Relaxed structures: MnBiSe2I

The amount of Si in MnBiSe2I was varied, by putting it in place of one Bi atom in cells of 30 and 20 atoms. In each cell the atoms and the lattice relaxed.

Si substituting for Bi in MnBiSe2I (C2/m), 16.7% Si, spin-polarized, not the ground state, relaxed in r2SCAN:
30
Lattice="6.7704 -6.1048 0.0288 -6.7704 -6.1048 -0.0288 0.2882 0 -10.2512" pbc="T T T"
Mn 0.299 -8.21 -10.236
Mn 0.299 -4 -10.236
Mn 0.285 0 -10.182
Se 2.067 -10.161 -9.648
Se 2.189 -6.105 -9.644
Se 2.067 -2.048 -9.648
Si -1.925 -6.105 -8.552
Bi 4.065 -8.18 -8.365
Bi 4.065 -4.03 -8.365
Se -0.785 -7.995 -7.776
Se -0.785 -4.215 -7.776
Se 5.922 -6.105 -7.74
I 1.928 -10.161 -5.864
I 1.928 -2.048 -5.864
I 2.016 -6.105 -5.824
Mn 6.858 -6.105 -5.153
Mn 0.15 -8.12 -5.072
Mn 0.15 -4.09 -5.072
I -1.736 -10.148 -4.411
I -1.719 -6.105 -4.352
I -1.736 -2.062 -4.411
Se 1.044 -8.114 -2.473
Se -5.808 -6.105 -2.492
Se 1.044 -4.096 -2.473
Bi -3.951 -8.136 -1.919
Bi 2.942 -6.105 -1.918
Bi -3.951 -4.073 -1.919
Se -1.834 -10.155 -0.587
Se -1.729 -6.105 -0.555
Se -1.834 -2.054 -0.587

Si substituting for Bi in MnBiSe2I (C2/m), 16.7% Si, spin-polarized, not the ground state, relaxed in PBEsol:
30
Lattice="6.5771 -6.0193 0.0059 -6.5771 -6.0193 -0.0059 0.3127 0 -9.7872" pbc="T T T"
Mn 0.337 -8.033 -9.772
Mn 0.337 -4.006 -9.772
Mn -6.24 -6.019 -9.747
Se 2.034 -10.015 -9.196
Se 2.092 -6.019 -9.2
Se 2.034 -2.024 -9.196
Si -2.288 -6.019 -7.982
Bi 3.998 -8.094 -7.865
Bi 3.998 -3.945 -7.865
Se -0.688 -7.88 -7.428
Se 5.905 -6.019 -7.377
Se -0.688 -4.158 -7.428
I 1.963 -10.023 -5.565
I 2.016 -6.019 -5.551
I 1.963 -2.016 -5.565
Mn 0.148 -8.013 -4.927
Mn 0.148 -4.025 -4.927
Mn 0.158 0 -4.905
I -1.692 -10.021 -4.247
I -1.685 -6.019 -4.23
I -1.692 -2.018 -4.247
Se 0.944 -8.024 -2.405
Se -5.655 -6.019 -2.388
Se 0.944 -4.015 -2.405
Bi -3.718 -8.023 -1.886
Bi 2.875 -6.019 -1.914
Bi -3.718 -4.016 -1.886
Se -1.751 -10.031 -0.569
Se -1.751 -2.007 -0.569
Se -1.744 -6.019 -0.48

Si substituting for Bi in MnBiSe2I (C2/m), 25% Si, spin-polarized, not the ground state, relaxed in r2SCAN:
20
Lattice="6.7727 2.0235 0.0223 -0.0081 8.1202 -0.0043 -0.2926 -4.0647 10.2211" pbc="T T T"
Mn 0.045 4.061 0.046
Mn 6.732 2.048 0.076
Se 1.805 2.065 0.599
Se 1.839 6.058 0.617
Si 4.537 8.106 1.717
Bi 3.64 4.079 1.824
Se 5.65 1.894 2.485
Se 5.637 6.205 2.491
I 1.602 2.035 4.332
I 1.692 6.066 4.438
Mn 6.604 1.985 5.121
Mn 6.601 6.102 5.187
I 4.745 4.034 5.834
I 4.738 -0.003 5.909
Se 0.721 -0.003 7.719
Se 0.705 4.05 7.819
Bi 2.566 -2.009 8.315
Bi 2.563 2.003 8.321
Se 4.645 -0.009 9.673
Se 4.722 4.054 9.672

Si substituting for Bi in MnBiSe2I (C2/m), 25% Si, spin-polarized, not the ground state, relaxed in PBEsol:
20
Lattice="6.5693 1.9922 -0.0148 -0.0105 8.0035 -0.0054 -0.3364 -4.0078 9.7088" pbc="T T T"
Mn 0.011 -0.015 0.048
Mn 0.058 4.017 0.029
Se 1.732 2.016 0.6
Se 1.743 5.983 0.601
Si 3.953 7.983 1.752
Bi 3.653 3.991 1.901
Se 5.534 1.854 2.337
Se 5.548 6.127 2.31
I 1.604 1.996 4.17
I 1.665 6.003 4.218
Mn 6.379 1.963 4.794
Mn 6.384 6.019 4.806
I 4.544 -0.005 5.498
I 4.551 3.986 5.463
Se 0.585 -0.007 7.322
Se 0.583 3.995 7.356
Bi 2.532 -2.008 7.829
Bi 2.517 1.994 7.816
Se 4.507 -0.005 9.144
Se 4.483 3.999 9.185
